SrMgAu (Pnma)

The starting structure is a calculated one from the Materials Cloud three-dimensional crystals database, as copied in the data set Massive Atomic Diversity.

Method
The geometry is from r2SCAN (VASP, 450 eV cutoff) under symmetry constraints. Single-point runs followed with the hybrid HSE06 (VASP). Values from PBEsol (VASP) and the machine-learned potential PET-OMat-S follow a separate relaxation.

Computing times, on virtual CPUs of a shared AMD EPYC server
Method | k-points | One run
r2SCAN (VASP) | 4×7×4 | not given
r2SCAN (GPAW) | 4×7×4 | 40 min on 8 CPUs
PBEsol (VASP) | 4×7×4 | not given
OFR2 (VASP) | 4×7×4 | not given
HSE06 (VASP) | 4×8×4 | not given
PET-OMat-S | n/a | under 1 s on 1 CPU
One run is the wall time to compute the 12-atom cell from scratch, at fixed geometry with those k-points, plus any analysis of its bands, orbitals and charges, which differs between methods. HSE06 (VASP) takes its exact exchange from every second k-point along each axis.

HSE06 tends to make a metal's bands too wide and its moments too large, so a GGA is often nearer to measurement. The density of states is a broadened average over interpolated bands, and can be 20% or more from the value at the Fermi level itself.

Structure
The crystal is orthorhombic (Pnma). Its primitive cell in extended XYZ format, in Å:
12
Lattice="7.7947 0 0 0 4.486 0 0 0 9.0138" pbc="T T T"
Mg 4.94 1.122 0.532
Mg 2.855 3.365 8.481
Mg 6.752 3.365 5.039
Mg 1.043 1.122 3.975
Sr 4.176 1.122 6.102
Sr 3.619 3.365 2.911
Sr 7.516 3.365 1.596
Sr 0.278 1.122 7.418
Au 6.034 1.122 3.41
Au 1.76 3.365 5.603
Au 5.658 3.365 7.917
Au 2.137 1.122 1.096

Properties
Property | r2SCAN | HSE06 | PBEsol | PET-OMat-S
Formation energy (eV/atom) | −0.641 | n/a | −0.596 | −0.626
Volume per atom (Å³) | 26.27 | n/a | 25.56 | 26.80
Bulk modulus (GPa) | n/a | n/a | 46 | 40
Density of states within 0.4 eV of E_F (states/eV per atom) | 0.51 | 0.43 | 0.54 | n/a
Shear modulus (GPa) | n/a | n/a | 19 | 17
Debye temperature from elasticity (K) | n/a | n/a | 192 | 182
Highest phonon at Γ (cm⁻¹) | n/a | n/a | 218 | 202

It has no band gap in r2SCAN. It has none in HSE06 either.

Stability
At 0 K, PBEsol finds no imaginary vibration at the zone centre.